Tetragonal MnFe2Pd4Ni5 from first principles

The starting structure is that of Ni3Fe (Pm-3m), with 4/9 of the Ni replaced by Pd and 1/3 of the Fe replaced by Mn in one ordered arrangement.

How was it computed?
Our DFT code relaxed the cell in PBEsol, with our DFT code's soft PAW datasets, plane waves to 420 eV, Gaussian smearing of 0.1 eV. That geometry also served for r2SCAN (VASP). A copy was also relaxed with the machine-learned potential PET-OMat-S.

Computing times, on virtual CPUs of a shared AMD EPYC server
Method | k-points | One run
PBEsol (our DFT code) | 8×8×3 | 84 s on 1 CPU
r2SCAN (VASP) | 8×8×3 | not given
TM (VASP) | 8×8×3 | not given
HSE06 (our DFT code) | 8×8×3 | 68 s on 16 CPUs
PET-OMat-S | n/a | under 1 s on 1 CPU
PBEsol+DMFT (w2dynamics) | 10×10×4 | not given
One run is the wall time to compute the 12-atom cell from scratch, at fixed geometry with those k-points, plus any analysis of its bands, orbitals and charges, which differs between methods. DMFT's k-points and times are for primitive cells, which can have fewer atoms, and one run covers its bands and all the iterations of its loop.

The formation energy's elemental references include antiferromagnetic fcc Mn. The density of states is a broadened average over interpolated bands, and can be 20% or more from the value at the Fermi level itself. Bulk MnFe2Pd4Ni5 was computed with parallel spins. At its relaxed geometry under PBEsol, the lower of two antiparallel starts ends within 15 meV per magnetic atom, so the true order is left open.

Where are the atoms?
The crystal is tetragonal (P4/mmm). Its primitive cell in POSCAR format:
MnFe2Pd4Ni5
1.0
3.6847 0 0
0 3.6847 0
0 0 10.8325
Mn Fe Ni Pd
1 2 5 4
Direct
0 0 0
0 0 0.313
0 0 0.687
0 0.5 0.1538
0.5 0.5 0
0.5 0 0.1538
0 0.5 0.8462
0.5 0 0.8462
0 0.5 0.5
0.5 0.5 0.3159
0.5 0 0.5
0.5 0.5 0.6841

What is known of its stability?
At 0 K, PBEsol finds no imaginary vibration at the zone centre.

What does the calculation predict?
Formation energy (eV/atom): PBEsol gives −0.056, PET-OMat-S gives −0.084
Bulk modulus (GPa): PBEsol gives 207, PET-OMat-S gives 74
Density of states within 0.4 eV of E_F (states/eV per atom): PBEsol gives 0.89, r2SCAN gives 0.60
Shear modulus (GPa): PBEsol gives 92, PET-OMat-S gives 81

The hybrid HSE06 in our DFT code disagrees on the formation energy, giving −0.293 eV/atom. Local-orbital PBEsol in the program CP2K has no result, as it didn't converge within the allowed steps.